Relaxed structures: W2Mo

In W2Mo, every Mo atom was replaced by Ta or Re. Each began in the structure of W2Mo, and the atoms and the lattice relaxed within its symmetry.

W2Re (Fmmm), relaxed in PBEsol (VASP):
{"group": "Fmmm", "cell": {"a": 3.13, "b": 4.435, "c": 13.273}, "sites": [["Re", "4a", 0, 0, 0], ["W", "8i", 0, 0, 0.3342]]}

W2Ta (Fmmm), held on the lattice of W2Mo, relaxed in PBEsol (VASP):
{"group": "Fmmm", "cell": {"a": 3.148, "b": 4.451, "c": 13.37}, "sites": [["Ta", "4a", 0, 0, 0], ["W", "8i", 0, 0, 0.3312]]}
